Relaxed structures from a DFT study of β-Ga2O3 (C2/m) with Sb on 4.17% of the Ga sites (1.6×10²¹ cm⁻³); periodic array of neutral dopants, site beside 6 O, at the undoped r2SCAN lattice

They can include metastable forms, forms that only their symmetry keeps from distorting, and reference structures, such as a clean host or a free molecule. Many lattices were held, and may come from another functional.

A doped cell (23 Ga, 36 O and 1 Sb atoms), relaxed in r2SCAN on the undoped crystal's lattice:
60
Lattice="4.7396 4.5596 5.6432 -4.7396 4.5596 -5.6432 -7.5168 4.5596 5.6385" pbc="T T T"
Ga -4.054 4.469 -3.981
O -3.567 4.562 -2.201
Ga -6.84 7.59 -1.653
O -5.807 6.089 -1.378
Ga -3.92 6.046 -0.936
O -2.041 3.032 -0.351
O -8.174 7.615 -0.352
O -1.995 6.025 -0.327
O -10.231 9.128 0.347
O -4.082 4.544 0.367
O -4.084 7.555 0.428
Ga -2.158 4.496 1.047
Ga -8.348 6.096 1.034
Ga -8.353 9.139 1.035
Ga -2.201 7.561 1.074
O -0.5 1.331 1.4
O -0.198 4.385 1.427
O -6.449 6.079 1.384
O -0.288 7.498 1.396
O -6.448 9.133 1.363
Ga -5.466 7.607 1.632
Sb 0.938 2.735 1.732
Ga -5.415 4.585 1.664
Ga 0.734 5.985 1.676
O -2.591 3.019 2.22
O -2.498 6.006 2.201
O -8.705 7.617 2.206
O -2.647 9.051 2.241
O -8.637 10.693 2.175
O -4.904 7.616 3.347
O -4.943 4.573 3.43
O -4.956 10.697 3.415
O 1.18 6.054 3.459
O 1.18 3.071 3.677
Ga -2.061 6.064 3.973
Ga -8.215 7.627 3.978
Ga -2.045 9.122 3.965
Ga -8.211 10.666 3.969
O -7.207 9.146 4.242
O -1.093 4.539 4.291
O -7.216 6.105 4.284
O -1.071 7.589 4.262
O -7.236 12.2 4.263
Ga -5.267 6.122 4.508
Ga -5.26 9.16 4.497
Ga 0.835 7.6 4.573
Ga -5.333 12.192 4.613
Ga 0.789 4.586 4.692
O 2.685 4.54 5.321
O -3.399 6.071 5.263
O -3.36 9.197 5.268
O -5.322 7.711 5.748
O 0.606 6.081 6.012
O -5.483 10.653 5.982
Ga -3.534 7.65 6.611
Ga 2.419 6.023 6.731
O -1.671 7.637 6.996
Ga -0.742 6.096 7.308
O -3.99 9.122 7.84
Ga -3.514 9.156 9.63

A doped cell (23 Ga, 36 O and 1 Sb atoms), relaxed in r2SCAN on the undoped crystal's lattice:
60
Lattice="4.7396 4.5596 5.6432 -4.7396 4.5596 -5.6432 -7.5168 4.5596 5.6385" pbc="T T T"
Ga -4.026 4.545 -3.969
O -3.557 4.578 -2.189
Ga -6.846 7.599 -1.649
O -5.815 6.099 -1.363
Ga -3.934 6.052 -0.931
O -8.183 7.599 -0.356
O -2.037 3.04 -0.346
O -2.02 6.055 -0.313
O -10.234 9.124 0.34
O -4.106 4.55 0.372
O -4.085 7.599 0.441
Ga -8.359 6.075 1.029
Ga -8.359 9.124 1.029
Ga -2.234 1.518 1.067
Ga -2.234 4.561 1.067
Ga -2.209 7.599 1.086
O -0.35 1.487 1.415
O -0.35 4.593 1.415
O -6.458 6.066 1.367
O -0.295 7.599 1.401
O -6.458 9.132 1.367
Ga -5.486 7.599 1.618
Sb 0.91 3.04 1.735
Ga -5.452 4.562 1.661
Ga 0.714 6.094 1.674
O -2.576 3.04 2.219
O -2.568 6.073 2.227
O -8.716 7.599 2.2
O -2.568 9.125 2.227
O -8.712 10.666 2.179
O -4.892 7.599 3.315
O -4.954 4.533 3.418
O -4.954 10.666 3.418
O 1.183 6.061 3.454
O 1.198 3.04 3.716
Ga -2.044 6.069 3.975
Ga -8.217 7.599 3.972
Ga -2.044 9.13 3.975
Ga -8.243 10.633 3.97
O -7.214 6.077 4.246
O -7.214 9.121 4.246
O -1.075 4.54 4.28
O -1.064 7.599 4.267
O -7.246 12.159 4.256
Ga -5.259 6.087 4.481
Ga -5.259 9.112 4.481
Ga 0.841 7.599 4.576
Ga -5.344 12.159 4.611
Ga 0.806 4.587 4.712
O 2.72 4.584 5.33
O -3.375 6.026 5.261
O -3.375 9.172 5.261
O -5.297 7.599 5.691
O 0.634 6.089 6.015
O -5.494 10.634 5.983
Ga -3.547 7.599 6.601
O -1.684 7.599 6.997
Ga -0.713 6.077 7.304
O -3.972 9.092 7.822
Ga -3.503 9.125 9.613

A doped cell (23 Ga, 36 O and 1 Sb atoms), relaxed in r2SCAN on the undoped crystal's lattice:
60
Lattice="4.7396 4.5596 5.6432 -4.7396 4.5596 -5.6432 -7.5168 4.5596 5.6385" pbc="T T T"
Ga -4.03 4.549 -3.975
O -3.621 4.541 -2.196
Ga -6.84 7.598 -1.677
O -5.828 6.092 -1.384
Ga -3.92 6.084 -1.062
O -2.03 3.039 -0.364
O -8.158 7.598 -0.356
O -2.04 6.094 -0.335
O -4.052 4.588 0.321
O -4.1 7.6 0.344
O -10.258 9.085 0.325
Ga -2.199 1.516 1.03
Ga -2.199 4.563 1.03
Ga -8.327 6.134 1.023
Ga -8.332 9.063 1.025
Ga -2.218 7.598 1.056
O -0.313 1.5 1.388
O -0.314 4.58 1.387
O -6.405 6.068 1.396
O -0.306 7.599 1.35
O -6.408 9.136 1.395
Ga 0.636 3.041 1.663
Ga -5.301 4.612 1.683
Ga 0.709 6.091 1.667
Ga -5.421 7.603 1.667
O -2.577 3.039 2.191
O -2.597 6.073 2.201
O -8.69 7.597 2.196
O -2.595 9.125 2.201
O -8.878 10.38 2.319
O 1.193 3.04 3.416
O 1.123 6.096 3.445
O -4.922 7.599 3.441
O -4.931 4.562 3.462
O -4.928 10.634 3.461
Ga -2.091 6.057 3.961
Ga -8.221 7.597 3.963
Ga -2.088 9.138 3.961
Ga -8.234 10.592 4.021
O -7.256 12.155 4.13
O -1.088 4.545 4.256
O -7.21 6.092 4.282
O -1.137 7.597 4.273
O -7.21 9.102 4.279
Ga 0.819 4.554 4.581
Ga -5.322 6.07 4.585
Ga 0.788 7.598 4.605
Ga -5.322 9.128 4.585
Ga -5.343 12.157 4.585
O 2.7 4.545 5.309
O -3.44 5.957 5.251
O -3.435 9.235 5.255
O 0.686 6.051 5.964
O -5.583 7.601 5.953
O -5.516 10.668 5.969
Sb -3.565 7.599 6.84
O -1.407 7.603 7.012
Ga -0.565 6.033 7.325
O -4.123 9.37 7.959
Ga -3.491 9.16 9.667
